Zn5S4Se (Cm)

The starting structure is that of ZnS (F-43m), with 1/5 of the S replaced by Se in one ordered arrangement.

VASP relaxed the cell in PBEsol, with PBE PAW potentials (S, Zn, Se), a 450 eV cutoff, Gaussian smearing of 0.02 eV. That geometry also served for GLLB-SC (GPAW). A copy was also relaxed with the machine-learned potential PET-OMAD-S.

Computing times, on virtual CPUs of a shared server
Method | k-points | Work | Runs | Total CPU time
PBEsol (VASP) | 2×2×1 or 6×6×6 | 4 cells of 10 to 40 atoms, relaxed, some with phonons, elastic constants and permittivity | 93 | 28 h
PET-OMAD-S | n/a | 4 cells of 10 to 40 atoms, relaxed, some with phonons and elastic constants | 143 | 1.9 min
This crystal was computed as one of a series. A total includes any relaxation, mostly from another method's geometry, and further runs for band edges, spin states, other properties or references, whose cells and meshes can differ.

The formation energy's elemental references include the S8 molecule.

Monoclinic, Cm (No. 8), with a = 12.696 Å, b = 3.830 Å, c = 9.377 Å, β = 119.5°
S 2a (0.3976, 0, 0.848), 2a (0.5982, 0, 0.644), 2a (0.8025, 0, 0.456), 2a (0.0026, 0, 0.253)
Zn 2a (0.9919, 0, 0.998), 2a (0.1976, 0, 0.789), 2a (0.4016, 0, 0.603), 2a (0.6018, 0, 0.398), 2a (0.8072, 0, 0.212)
Se 2a (0.1989, 0, 0.049)

At 0 K, PBEsol finds no imaginary vibration at the zone centre.

Property | Method and value
Band gap (eV) | PBEsol gives 1.81, GLLB-SC gives 3.29
Formation energy (eV/atom) | PBEsol gives −0.780, PET-OMAD-S gives −0.794
Volume per atom (Å³) | PBEsol gives 19.83, PET-OMAD-S gives 19.81
Mean static permittivity | PBEsol gives 9.3
Bulk modulus (GPa) | PBEsol gives 76, PET-OMAD-S gives 73
Harmonic-mean electron mass (m_e) | PBEsol gives 0.151
Harmonic-mean hole mass (m_e) | PBEsol gives 0.35
Mean electronic permittivity | PBEsol gives 6.33
Shear modulus (GPa) | PBEsol gives 33, PET-OMAD-S gives 32

In PBEsol the gap is direct; the valence edge is mainly S p and Se p; the conduction edge is mainly Zn s and S s.

A sample of this composition has been made, with a cell that fits F-43m (Popa, 2018).